Relaxed structures: HfTi2Os3Al6

In HfTi2Os3Al6, a fraction x of the Os atoms was replaced by Fe. Every composition used one cell of 12 atoms with 3 of these sites, and the atoms and the lattice relaxed.

HfTi2Os3Al6 (Imm2), relaxed in AM05 (VASP):
{"group": "Imm2", "cell": {"a": 4.339, "b": 13.013, "c": 6.22}, "sites": [["Al", "2a", 0, 0, 0.4976], ["Al", "2b", 0, 0.5, 0.229], ["Al", "4d", 0, 0.1717, 0.2604], ["Al", "4d", 0, 0.3371, 0.5016], ["Hf", "2a", 0, 0, 0.0004], ["Os", "2b", 0, 0.5, 0.7633], ["Os", "4d", 0, 0.1699, 0.7434], ["Ti", "4d", 0, 0.3311, 0.9994]]}

HfTi2Os3Al6 (Imm2), relaxed in HISS (our DFT code):
{"group": "Imm2", "cell": {"a": 4.333, "b": 12.991, "c": 6.205}, "sites": [["Al", "2a", 0, 0, 0.5028], ["Al", "2b", 0, 0.5, 0.7729], ["Al", "4d", 0, 0.172, 0.7387], ["Al", "4d", 0, 0.337, 0.498], ["Hf", "2a", 0, 0, 0.9996], ["Os", "2b", 0, 0.5, 0.2352], ["Os", "4d", 0, 0.1703, 0.2572], ["Ti", "4d", 0, 0.3309, 0.0008]]}

HfTi2FeOs2Al6 (Imm2), relaxed in PBEsol (our DFT code):
{"group": "Imm2", "cell": {"a": 4.322, "b": 13.013, "c": 6.107}, "sites": [["Al", "2a", 0, 0, 0.4899], ["Al", "2b", 0, 0.5, 0.235], ["Al", "4d", 0, 0.1792, 0.2555], ["Al", "4d", 0, 0.3406, 0.5077], ["Fe", "2b", 0, 0.5, 0.764], ["Hf", "2a", 0, 0, 0.014], ["Os", "4d", 0, 0.1699, 0.7443], ["Ti", "4d", 0, 0.3376, 0.9911]]}

HfTi2FeOs2Al6 (Imm2), relaxed in AM05 (VASP):
{"group": "Imm2", "cell": {"a": 4.319, "b": 12.997, "c": 6.102}, "sites": [["Al", "2a", 0, 0, 0.5099], ["Al", "2b", 0, 0.5, 0.7648], ["Al", "4d", 0, 0.1789, 0.7445], ["Al", "4d", 0, 0.3404, 0.4925], ["Fe", "2b", 0, 0.5, 0.2367], ["Hf", "2a", 0, 0, 0.9865], ["Os", "4d", 0, 0.1697, 0.2554], ["Ti", "4d", 0, 0.3375, 0.0087]]}

HfTi2FeOs2Al6 (Imm2), relaxed in HISS (our DFT code):
{"group": "Imm2", "cell": {"a": 4.299, "b": 12.94, "c": 6.108}, "sites": [["Al", "2a", 0, 0, 0.5055], ["Al", "2b", 0, 0.5, 0.7618], ["Al", "4d", 0, 0.1796, 0.7452], ["Al", "4d", 0, 0.339, 0.494], ["Fe", "2b", 0, 0.5, 0.2378], ["Hf", "2a", 0, 0, 0.9824], ["Os", "4d", 0, 0.17, 0.2558], ["Ti", "4d", 0, 0.3388, 0.0113]]}

HfTi2Fe2OsAl6 (Cm), relaxed in PBEsol (our DFT code):
{"group": "Cm", "cell": {"a": 14.226, "b": 4.285, "c": 6.087, "beta": 115.25}, "sites": [["Al", "2a", 0.0075, 0.5, 0.2759], ["Al", "2a", 0.1625, 0.5, 0.1494], ["Al", "2a", 0.1717, 0, 0.9176], ["Al", "2a", 0.3221, 0.5, 0.5601], ["Al", "2a", 0.3388, 0, 0.8419], ["Al", "2a", 0.4966, 0.5, 0.5038], ["Fe", "2a", 0.0009, 0.5, 0.7368], ["Fe", "2a", 0.3289, 0.5, 0.0864], ["Hf", "2a", 0.4951, 0.5, 0.9887], ["Os", "2a", 0.1695, 0, 0.4242], ["Ti", "2a", 0.1694, 0.5, 0.6834], ["Ti", "2a", 0.337, 0, 0.3319]]}

HfTi2Fe2OsAl6 (Cm), relaxed in HISS (our DFT code):
{"group": "Cm", "cell": {"a": 14.164, "b": 4.262, "c": 6.068, "beta": 115.25}, "sites": [["Al", "2a", 0.0086, 0.5, 0.2748], ["Al", "2a", 0.1629, 0.5, 0.1522], ["Al", "2a", 0.1716, 0, 0.9203], ["Al", "2a", 0.3211, 0.5, 0.5581], ["Al", "2a", 0.3368, 0, 0.8382], ["Al", "2a", 0.4975, 0.5, 0.5028], ["Fe", "2a", 0.0007, 0.5, 0.7375], ["Fe", "2a", 0.3291, 0.5, 0.0867], ["Hf", "2a", 0.4934, 0.5, 0.985], ["Os", "2a", 0.1694, 0, 0.4241], ["Ti", "2a", 0.1695, 0.5, 0.6877], ["Ti", "2a", 0.3394, 0, 0.3325]]}

HfTi2Fe3Al6 (Imm2), relaxed in AM05 (VASP):
{"group": "Imm2", "cell": {"a": 4.252, "b": 12.749, "c": 6.031}, "sites": [["Al", "2a", 0, 0, 0.504], ["Al", "2b", 0, 0.5, 0.7693], ["Al", "4d", 0, 0.1718, 0.7407], ["Al", "4d", 0, 0.3362, 0.4974], ["Fe", "2b", 0, 0.5, 0.2367], ["Fe", "4d", 0, 0.1699, 0.2563], ["Hf", "2a", 0, 0, 0.9991], ["Ti", "4d", 0, 0.3316, 0.0011]]}

HfTi2Fe3Al6 (Imm2), relaxed in HISS (our DFT code):
{"group": "Imm2", "cell": {"a": 4.228, "b": 12.678, "c": 6.011}, "sites": [["Al", "2a", 0, 0, 0.5037], ["Al", "2b", 0, 0.5, 0.77], ["Al", "4d", 0, 0.1717, 0.7406], ["Al", "4d", 0, 0.3356, 0.4974], ["Fe", "2b", 0, 0.5, 0.2364], ["Fe", "4d", 0, 0.1701, 0.2562], ["Hf", "2a", 0, 0, 0.9991], ["Ti", "4d", 0, 0.3314, 0.0012]]}
